Relaxed structures: Ti2TaPd3Ge3

In Ti2TaPd3Ge3, a fraction x of the Pd atoms was replaced by Ni. Every composition used one cell of 9 atoms with 3 of these sites, and the atoms and the lattice relaxed.

Ti2TaPd3Ge3 (Amm2), relaxed in PBEsol (VASP):
{"group": "Amm2", "cell": {"a": 3.736, "b": 11.274, "c": 6.552}, "sites": [["Ge", "2a", 0, 0, 0.0014], ["Ge", "4e", 0.5, 0.1668, 0.4998], ["Pd", "2b", 0.5, 0, 0.7453], ["Pd", "4e", 0.5, 0.1302, 0.1284], ["Ta", "2a", 0, 0, 0.4138], ["Ti", "4d", 0, 0.2067, 0.7916]]}
